Relaxed structures: Lu6WO12

The amount of S in Lu6WO12 was varied, by putting it in place of one O atom (next to 4 Lu) in cells of 38 and 19 atoms. In each cell the atoms and the lattice relaxed.

S substituting for O (next to 4 Lu) in Lu6WO12 (R-3), 4.17% S, relaxed in r2SCAN (VASP):
38
Lattice="4.9227 -2.7345 6.1406 -4.9082 -2.8486 6.0772 -0.1056 -5.595 -6.1143" pbc="T T T"
O 1.081 -7.111 -2.512
O -0.943 -7.498 -0.669
O 2.092 -5.305 -0.661
Lu 1.2 -7.249 -0.286
S -1.092 -4.257 -0.297
Lu 1.122 -3.363 -0.31
Lu -2.604 -6.239 -0.176
O -3.332 -8.15 0.933
O 3.868 -7.062 1.133
O -0.607 -1.447 1.086
O 0.989 -6.772 1.929
O -1.705 -5.951 2.073
O 0.629 -4.013 2.1
Lu -3.559 -4.594 2.773
Lu 0.739 -8.952 2.86
Lu 2.612 -3.065 2.865
W -0.041 -5.573 3.036
Lu -2.654 -8.054 3.186
Lu -0.89 -2.14 3.228
Lu 3.448 -6.58 3.281
O -4.122 -6.538 3.589
O 2.72 -8.614 3.67
O -0.536 -7.166 4.07
O -1.093 -4.347 4.102
O 1.578 -5.389 4.154
O 0.372 -9.625 5.048
O -3.908 -4.07 4.996
O 3.226 -2.973 5.101
W 4.831 -2.766 6.124
Lu -0.863 -7.791 6.298
Lu -1.372 -3.811 6.335
Lu 2.121 -5.216 6.356
O 1.144 -7.198 6.713
O -1.918 -5.859 6.706
O 0.782 -3.611 6.716
O -0.848 -7.465 8.592
O 1.988 -5.286 8.569
O -1.204 -4.011 8.561

S substituting for O (next to 4 Lu) in Lu6WO12 (R-3), 4.17% S, relaxed in PBEsol (VASP):
38
Lattice="4.898 -2.715 6.117 -4.881 -2.8352 6.0488 -0.1121 -5.5638 -6.089" pbc="T T T"
O 1.066 -7.058 -2.505
O -2.195 -5.851 -2.455
O -0.94 -7.457 -0.668
O 2.077 -5.266 -0.659
Lu 1.189 -7.206 -0.292
S -1.077 -4.259 -0.282
Lu 1.112 -3.328 -0.315
Lu -2.604 -6.211 -0.189
O -3.318 -8.112 0.924
O 3.84 -7.017 1.142
O -0.613 -1.458 1.078
O 0.982 -6.738 1.915
O -1.706 -5.915 2.058
O 0.618 -3.978 2.092
Lu -3.543 -4.572 2.743
Lu 0.735 -8.896 2.841
Lu 2.591 -3.044 2.851
W -0.044 -5.543 3.026
Lu -2.635 -8.005 3.178
Lu -0.884 -2.143 3.217
Lu 3.428 -6.538 3.286
O -4.11 -6.503 3.573
O -0.541 -7.132 4.057
O 1.58 -5.363 4.141
O -1.09 -4.321 4.098
O 0.357 -9.562 5.02
O -3.896 -4.047 4.952
O 3.192 -2.953 5.081
W 4.805 -2.745 6.1
Lu -0.863 -7.748 6.281
Lu 2.139 -5.175 6.33
Lu -1.355 -3.789 6.317
O 1.141 -7.144 6.671
O -1.912 -5.827 6.679
O 0.783 -3.59 6.689
O 1.979 -5.252 8.532
O -1.193 -3.994 8.528
O -0.841 -7.421 8.553

S substituting for O (next to 4 Lu) in Lu6WO12 (R-3), 8.33% S, relaxed in r2SCAN (VASP):
19
Lattice="5.4512 3.0123 3.3433 -4.9428 2.5274 2.9788 -0.1655 -5.402 3.0353" pbc="T T T"
O -0.206 -1.462 1.082
Lu -0.899 -2.135 3.196
Lu 2.374 0.444 3.291
Lu -1.108 1.678 3.39
O -2.115 -0.275 3.647
O 1.21 -1.374 3.678
O 1.094 2.089 3.761
O -2.765 2.933 4.091
O -1.032 -4.234 4.254
O -4.55 -1.322 5.141
O 1.373 4.469 5.086
O -0.852 -1.85 5.411
O 3.383 -2.749 5.56
O 2.567 0.461 5.562
Lu 1.202 -1.307 5.911
Lu -2.569 -0.662 5.912
S -0.687 1.142 5.978
Lu 1.483 2.415 6.012
W 5.017 -2.426 6.288

S substituting for O (next to 4 Lu) in Lu6WO12 (R-3), 8.33% S, relaxed in PBEsol (VASP):
19
Lattice="5.393 2.9918 3.3106 -4.9048 2.522 2.9632 -0.1613 -5.3853 3.0198" pbc="T T T"
O -0.199 -1.473 1.088
Lu -0.899 -2.137 3.182
Lu 2.343 0.442 3.266
Lu -1.122 1.673 3.369
O -2.093 -0.281 3.63
O 1.193 -1.369 3.655
O 1.073 2.084 3.731
O -2.804 2.91 4.047
O -1.014 -4.215 4.237
O -4.512 -1.309 5.091
O 1.396 4.446 5.051
O -0.858 -1.841 5.389
O 3.371 -2.764 5.503
O 2.529 0.455 5.517
Lu 1.178 -1.302 5.872
Lu -2.561 -0.657 5.881
S -0.698 1.137 5.937
Lu 1.457 2.403 5.963
W 5.001 -2.432 6.253
